Ga5AlAs6 (Cm)

This crystal was modelled from Ga5AlN6 (Cm; itself made from GaN by substitution) by replacing N by As.

How was it computed?
VASP relaxed the cell in PBE, with PBE PAW potentials (Al, Ga_d, As), a 520 eV cutoff, Gaussian smearing of 0.02 eV. That geometry also served for the hybrid HSE06@PBE (GPAW). A copy was also relaxed with the machine-learned potential PET-OMat-S.

Computing times, on virtual CPUs of a shared server
Method | k-points | One run
PBE (VASP) | 6×6×3 | not given
TPSS (VASP) | 6×6×3 | not given
HSE06@PBE (GPAW) | 4×4×2 | 5.8 min on 4 CPUs
PET-OMat-S | n/a | under 1 s on 1 CPU
One run is the wall time to compute the 12-atom cell from scratch, at fixed geometry with those k-points, plus any analysis of its bands, orbitals and charges, which differs between methods.

What does the calculation predict?
Property | PBE | HSE06@PBE | PET-OMat-S
Band gap (eV) | 0.35 | 1.01 | n/a
Formation energy (eV/atom) | −0.359 | n/a | −0.351
Volume per atom (Å³) | 23.73 | n/a | 23.77
Bulk modulus (GPa) | n/a | n/a | 60

In PBE the gap is direct; the valence edge is mainly As p; the conduction edge is mainly Ga s and As s.

What has been measured?
The measured band gap is 1.606 eV at 2 K (Leandro et al., 2020; the middle of 3 reports; on samples of about this composition whose sites are disordered), while HSE06@PBE gives 1.01 eV.

What is known of its stability?
At 0 K, PET-OMat-S finds no imaginary vibration in a supercell of 24 atoms.

Where are the atoms?
The crystal is monoclinic (Cm). Its primitive cell in POSCAR format:
Ga5AlAs6
1.0
-4.0565 0 0
2.0283 -2.0153 7.2636
0 9.6808 -0.063
As Al Ga
6 1 5
Direct
0.2647 0.5293 0.4025
0.9857 0.9714 0.3465
0.9307 0.8613 0.7362
0.6527 0.3054 0.6803
0.5974 0.1948 0.0695
0.3196 0.6392 0.0142
0.3892 0.7783 0.2778
0.7775 0.5549 0.5556
0.0553 0.1106 0.6111
0.4441 0.8883 0.8891
0.7221 0.4441 0.9444
0.1111 0.2222 0.2227